Relaxed structures: WMoRu6

One point defect at a time was put into WMoRu6: Ru vacancy (site 1 of 2); Ru vacancy (site 2 of 2); W-on-Ru antisite (site 2 of 2). The perfect cell has 24 atoms. Its lattice was held, and the atoms relaxed.

A neutral Ru vacancy (site 1 of 2) in WMoRu6 (P-6m2), 24-atom cell, relaxed in PBE (Quantum ESPRESSO):
23
Lattice="2.7479 -4.7595 -4.3585 -5.4958 0 -4.3585 2.7479 4.7595 -4.3585" pbc="T T T"
Ru -0.028 -1.595 -10.902
Ru -1.371 -0.785 -8.72
Ru 1.367 -0.79 -8.717
Mo -2.718 1.569 -8.717
Ru -0.005 1.58 -8.714
Mo 2.765 1.565 -8.717
Ru -1.377 -3.956 -6.553
W 2.767 -1.568 -6.557
W -2.724 -1.6 -6.538
Ru -0.011 -1.589 -6.523
Ru -1.381 0.79 -6.538
Ru 1.367 0.822 -6.532
Ru 4.121 0.801 -6.538
W -0.006 3.147 -6.518
Ru 2.727 3.174 -6.545
Ru 2.733 -3.187 -4.391
Ru -4.117 -0.781 -4.365
Ru 1.366 -0.804 -4.352
Mo -2.721 1.583 -4.359
Ru 1.391 3.996 -4.392
Ru -1.369 -0.774 -4.326
Ru -0.018 1.556 -4.325
Ru 1.363 0.811 -2.172

A neutral Ru vacancy (site 2 of 2) in WMoRu6 (P-6m2), 24-atom cell, relaxed in PBE (Quantum ESPRESSO):
23
Lattice="2.7479 -4.7595 -4.3585 -5.4958 0 -4.3585 2.7479 4.7595 -4.3585" pbc="T T T"
Ru -2.736 -3.177 -8.732
Mo -0.032 -3.155 -8.717
Ru -1.364 -0.801 -8.702
Ru 1.368 -0.795 -8.72
Ru 0.032 1.588 -8.709
Mo 2.723 1.57 -8.696
Ru -1.372 -3.967 -6.537
Ru 1.373 -3.951 -6.542
W -2.765 -1.588 -6.533
Ru 0.017 -1.576 -6.503
W 2.74 -1.571 -6.543
Ru -1.387 0.787 -6.533
Ru 1.362 0.764 -6.499
Ru 4.12 0.794 -6.538
Ru -2.746 3.172 -6.539
W -0.025 3.188 -6.538
Ru -4.123 -0.788 -4.356
Ru -1.357 -0.805 -4.365
Ru 0.019 1.578 -4.352
Mo 2.75 1.616 -4.379
Ru 1.389 3.938 -4.366
Ru 0.019 -1.562 -2.218
Ru 1.373 0.774 -2.214

A neutral W-on-Ru antisite (site 2 of 2) in WMoRu6 (P-6m2), 24-atom cell, relaxed in PBE (Quantum ESPRESSO):
24
Lattice="2.7479 -4.7595 -4.3585 -5.4958 0 -4.3585 2.7479 4.7595 -4.3585" pbc="T T T"
Ru 0.004 -1.59 -10.874
Ru -1.37 0.791 -10.896
Mo -0.004 -3.171 -8.717
Ru -1.414 -0.766 -8.726
Ru 1.361 -0.777 -8.701
Mo 2.735 1.527 -8.747
Mo -2.703 1.627 -8.687
Ru -0.004 1.574 -8.711
Ru -1.369 -3.968 -6.56
W 2.781 -1.601 -6.645
Ru 1.379 -3.959 -6.537
Ru 0.016 -1.591 -6.536
Ru -4.11 0.782 -6.539
Ru -1.378 0.785 -6.538
Ru 1.402 0.78 -6.521
W 0.004 3.17 -6.538
W -2.719 -1.608 -6.43
Ru -4.143 -0.79 -4.375
W 1.342 -0.775 -4.359
Ru -0.027 1.594 -4.376
Ru 1.383 3.976 -4.365
Ru 2.704 -3.151 -4.349
Ru -1.394 -0.773 -4.341
Ru 0.026 -1.604 -2.196
